Relaxed structures: Sn2BiSbS5

In Sn2BiSbS5, every Bi atom was replaced by Sc or Ga. Each began in the structure of Sn2BiSbS5, and the atoms and the lattice relaxed within its symmetry.

Sn2BiSbS5 (R3m), relaxed in rVV10 (our DFT code):
{"group": "R3m", "cell": {"a": 4.05, "c": 50.59}, "sites": [["Bi", "3a", 0, 0, 0.0956], ["S", "3a", 0, 0, 0.2009], ["S", "3a", 0, 0, 0.3936], ["S", "3a", 0, 0, 0.609], ["S", "3a", 0, 0, 0.7932], ["S", "3a", 0, 0, 0.9961], ["Sb", "3a", 0, 0, 0.6893], ["Sn", "3a", 0, 0, 0.5066], ["Sn", "3a", 0, 0, 0.9156]]}

Sn2BiSbS5 (R3m), relaxed in LDA (SIESTA):
{"group": "R3m", "cell": {"a": 3.961, "c": 48.006}, "sites": [["Bi", "3a", 0, 0, 0.0967], ["S", "3a", 0, 0, 0.2027], ["S", "3a", 0, 0, 0.3934], ["S", "3a", 0, 0, 0.6081], ["S", "3a", 0, 0, 0.7968], ["S", "3a", 0, 0, 0.9938], ["Sb", "3a", 0, 0, 0.6888], ["Sn", "3a", 0, 0, 0.5063], ["Sn", "3a", 0, 0, 0.9133]]}

Sn2ScSbS5 (R3m), relaxed in r2SCAN+rVV10 (our DFT code):
{"group": "R3m", "cell": {"a": 3.784, "c": 54.409}, "sites": [["S", "3a", 0, 0, 0.0004], ["S", "3a", 0, 0, 0.1976], ["S", "3a", 0, 0, 0.3962], ["S", "3a", 0, 0, 0.6136], ["S", "3a", 0, 0, 0.7816], ["Sb", "3a", 0, 0, 0.6935], ["Sc", "3a", 0, 0, 0.0923], ["Sn", "3a", 0, 0, 0.5044], ["Sn", "3a", 0, 0, 0.9204]]}

Sn2ScSbS5 (R3m), relaxed in LDA (SIESTA):
{"group": "R3m", "cell": {"a": 3.786, "c": 49.491}, "sites": [["S", "3a", 0, 0, 0.0045], ["S", "3a", 0, 0, 0.2125], ["S", "3a", 0, 0, 0.3895], ["S", "3a", 0, 0, 0.6016], ["S", "3a", 0, 0, 0.7979], ["Sb", "3a", 0, 0, 0.3084], ["Sc", "3a", 0, 0, 0.9048], ["Sn", "3a", 0, 0, 0.0856], ["Sn", "3a", 0, 0, 0.4952]]}

Sn2GaSbS5 (R3m), relaxed in r2SCAN+rVV10 (our DFT code) (doubtful: it relaxed to a cell whose proportions differ from the given one's by over 8%):
{"group": "R3m", "cell": {"a": 3.72, "c": 55.303}, "sites": [["Ga", "3a", 0, 0, 0.0913], ["S", "3a", 0, 0, 0.0021], ["S", "3a", 0, 0, 0.1965], ["S", "3a", 0, 0, 0.3963], ["S", "3a", 0, 0, 0.615], ["S", "3a", 0, 0, 0.7778], ["Sb", "3a", 0, 0, 0.6955], ["Sn", "3a", 0, 0, 0.5034], ["Sn", "3a", 0, 0, 0.922]]}

Sn2GaSbS5 (R3m), relaxed in LDA (SIESTA):
{"group": "R3m", "cell": {"a": 3.821, "c": 46.895}, "sites": [["Ga", "3a", 0, 0, 0.0976], ["S", "3a", 0, 0, 0.1996], ["S", "3a", 0, 0, 0.4001], ["S", "3a", 0, 0, 0.6087], ["S", "3a", 0, 0, 0.7904], ["S", "3a", 0, 0, 0.9967], ["Sb", "3a", 0, 0, 0.6944], ["Sn", "3a", 0, 0, 0.5008], ["Sn", "3a", 0, 0, 0.9117]]}
